Relaxed structures: GaAl2As3

Films of GaAl2As3 with (001) faces were cut to different thicknesses. Each has the bulk's composition, and bare surfaces. Indices refer to the conventional cell of the ordered crystal (Immm). On the cubic axes of the simpler crystal in which Al and Ga aren't told apart, (001) is of the type {110}. The in-plane lattice was held at the bulk's, and all atoms relaxed.

The (001) surface of GaAl2As3 (Immm), 5.6 Å film, relaxed in PBEsol (GPAW):
6
Lattice="5.2633 0 0 0 3.7475 0 0 0 16.8449" pbc="T T F"
As 2.632 1.874 6.499
Al 0 1.874 6.689
As 0 0 8.422
Ga 2.632 0 8.422
Al 0 1.874 10.156
As 2.632 1.874 10.346

The (001) surface of GaAl2As3 (Immm), 5.6 Å film, relaxed in LDA (CP2K):
6
Lattice="5.218 0 0 0 3.7144 0 0 0 16.8449" pbc="T T F"
As 2.609 1.857 6.528
Al 0 1.857 6.7
As 0 0 8.422
Ga 2.609 0 8.422
Al 0 1.857 10.145
As 2.609 1.857 10.317

The (001) surface of GaAl2As3 (Immm), 11.2 Å film, relaxed in PBEsol (GPAW):
12
Lattice="5.2633 0 0 0 3.7475 0 0 0 22.4505" pbc="T T F"
As 2.632 1.874 6.355
Al 0 1.874 6.814
Ga 2.632 0 8.088
As 0 0 8.457
As 2.632 1.874 10.235
Al 0 1.874 10.457
Al 2.632 0 11.993
As 0 0 12.215
As 2.632 1.874 13.993
Ga 0 1.874 14.363
Al 2.632 0 15.637
As 0 0 16.095

The (001) surface of GaAl2As3 (Immm), 11.2 Å film, relaxed in LDA (CP2K):
12
Lattice="5.218 0 0 0 3.7144 0 0 0 22.4505" pbc="T T F"
As 2.609 1.857 6.417
Al 0 1.857 6.834
Ga 2.609 0 8.123
As 0 0 8.463
As 2.609 1.857 10.259
Al 0 1.857 10.449
Al 2.609 0 12.002
As 0 0 12.191
As 2.609 1.857 13.987
Ga 0 1.857 14.328
Al 2.609 0 15.617
As 0 0 16.034

The (001) surface of GaAl2As3 (Immm), 16.8 Å film, relaxed in PBEsol (GPAW):
18
Lattice="5.2633 0 0 0 3.7475 0 0 0 28.0561" pbc="T T F"
As 2.632 1.874 6.391
Al 0 1.874 6.774
Ga 2.632 0 8.145
As 0 0 8.442
Al 0 1.874 10.349
As 2.632 1.874 10.268
As 0 0 12.109
Al 2.632 0 12.132
Ga 0 1.874 14.028
As 2.632 1.874 14.028
As 0 0 15.947
Al 2.632 0 15.924
Al 0 1.874 17.707
As 2.632 1.874 17.789
As 0 0 19.614
Ga 2.632 0 19.911
Al 0 1.874 21.282
As 2.632 1.874 21.665

The (001) surface of GaAl2As3 (Immm), 16.8 Å film, relaxed in LDA (CP2K):
18
Lattice="5.218 0 0 0 3.7144 0 0 0 28.0561" pbc="T T F"
As 2.609 1.857 6.474
Al 0 1.857 6.818
Ga 2.609 0 8.204
As 0 0 8.47
As 2.609 1.857 10.301
Al 0 1.857 10.371
As 0 0 12.115
Al 2.609 0 12.149
Ga 0 1.857 14.028
As 2.609 1.857 14.028
As 0 0 15.941
Al 2.609 0 15.907
Al 0 1.857 17.685
As 2.609 1.857 17.755
As 0 0 19.586
Ga 2.609 0 19.853
Al 0 1.857 21.238
As 2.609 1.857 21.582

The (001) surface of GaAl2As3 (Immm), 22.4 Å film, relaxed in PBEsol (GPAW):
24
Lattice="5.2633 0 0 0 3.7475 0 0 0 33.6617" pbc="T T F"
As 2.632 1.874 6.368
Al 0 1.874 6.794
Ga 2.632 0 8.113
As 0 0 8.456
As 2.632 1.874 10.244
Al 0 1.874 10.37
As 0 0 12.131
Al 2.632 0 12.075
As 2.632 1.874 14.005
Ga 0 1.874 14.073
Al 2.632 0 15.836
As 0 0 15.974
As 2.632 1.874 17.688
Al 0 1.874 17.826
Ga 2.632 0 19.588
As 0 0 19.657
As 2.632 1.874 21.531
Al 0 1.874 21.587
Al 2.632 0 23.292
As 0 0 23.417
As 2.632 1.874 25.205
Ga 0 1.874 25.548
Al 2.632 0 26.868
As 0 0 27.294

The (001) surface of GaAl2As3 (Immm), 22.4 Å film, relaxed in LDA (CP2K):
24
Lattice="5.218 0 0 0 3.7144 0 0 0 33.6617" pbc="T T F"
As 2.609 1.857 6.468
Al 0 1.857 6.842
Ga 2.609 0 8.187
As 0 0 8.492
As 2.609 1.857 10.306
Al 0 1.857 10.397
As 0 0 12.143
Al 2.609 0 12.125
As 2.609 1.857 14.034
Ga 0 1.857 14.074
Al 2.609 0 15.855
As 0 0 15.97
As 2.609 1.857 17.692
Al 0 1.857 17.806
As 0 0 19.628
Ga 2.609 0 19.587
Al 0 1.857 21.537
As 2.609 1.857 21.519
Al 2.609 0 23.265
As 0 0 23.356
As 2.609 1.857 25.17
Ga 0 1.857 25.474
Al 2.609 0 26.82
As 0 0 27.194
